Relaxed structures: Mg2Sn3O8

Films of Mg2Sn3O8 with (100) faces were cut to different thicknesses. Each has the bulk's composition, and bare surfaces. Indices refer to the conventional cell of the ordered crystal (C2/m). The in-plane lattice was held at the bulk's, and all atoms relaxed.

The (100) surface of Mg2Sn3O8 (C2/m), 4.9 Å film, relaxed in PBEsol (VASP):
13
Lattice="5.3668 0 0 0 6.1395 0 0 0 17.0458" pbc="T T F"
Mg 0.947 0 6.971
O 2.837 0 7.336
O 5.357 1.586 7.417
O 5.357 4.554 7.417
O 2.698 3.07 7.461
Sn 3.605 1.505 8.523
Sn 0.922 3.07 8.523
Sn 3.605 4.634 8.523
O 1.853 1.586 9.629
O 4.512 3.07 9.585
O 1.853 4.554 9.629
O 4.373 0 9.71
Mg 0.896 0 10.075

The (100) surface of Mg2Sn3O8 (C2/m), 9.9 Å film, relaxed in PBEsol (VASP):
26
Lattice="5.3668 0 0 0 6.1395 0 0 0 21.9815" pbc="T T F"
Mg 0.974 0 7.152
O 0.019 1.614 7.375
O 0.019 4.525 7.375
O 2.86 0 7.467
O 2.805 3.07 7.494
Sn 0.985 3.07 8.406
Sn 3.692 1.502 8.592
Sn 3.692 4.638 8.592
O 4.585 0 9.639
O 4.642 3.07 9.603
O 1.921 1.663 9.731
O 1.921 4.476 9.731
Mg 0.951 0 10.625
Mg 1.814 3.07 11.357
O 0.844 1.407 12.251
O 3.547 3.07 12.343
O 0.844 4.733 12.251
O 3.489 0 12.378
Sn 4.44 1.568 13.389
Sn 4.44 4.572 13.389
Sn 1.78 0 13.575
O 5.327 0 14.488
O 5.272 3.07 14.515
O 2.746 1.455 14.607
O 2.746 4.684 14.607
Mg 1.791 3.07 14.83

The (100) surface of Mg2Sn3O8 (C2/m), 14.8 Å film, relaxed in PBEsol (VASP):
39
Lattice="5.3668 0 0 0 6.1395 0 0 0 26.9172" pbc="T T F"
Mg 0.938 0 7.116
O 2.823 0 7.435
O 5.359 1.616 7.369
O 5.359 4.523 7.369
O 2.758 3.07 7.473
Sn 0.95 3.07 8.421
Sn 3.653 1.503 8.562
Sn 3.653 4.637 8.562
O 4.533 0 9.617
O 4.591 3.07 9.589
O 1.899 1.664 9.724
O 1.899 4.476 9.724
Mg 0.896 0 10.582
Mg 1.874 3.07 11.403
O 0.886 1.395 12.221
O 0.886 4.745 12.221
O 3.61 0 12.416
O 3.609 3.07 12.413
Sn 1.843 0 13.459
Sn 4.527 1.585 13.459
Sn 4.527 4.555 13.459
O 0.077 0 14.501
O 0.077 3.07 14.504
O 2.8 1.395 14.696
O 2.8 4.745 14.696
Mg 1.813 3.07 15.514
Mg 2.791 0 16.335
O 1.787 1.664 17.194
O 1.787 4.476 17.194
O 4.52 0 17.3
O 4.463 3.07 17.328
Sn 0.033 1.503 18.355
Sn 0.033 4.637 18.355
Sn 2.737 3.07 18.496
O 0.928 3.07 19.444
O 0.863 0 19.483
O 3.694 1.616 19.548
O 3.694 4.523 19.548
Mg 2.748 0 19.801
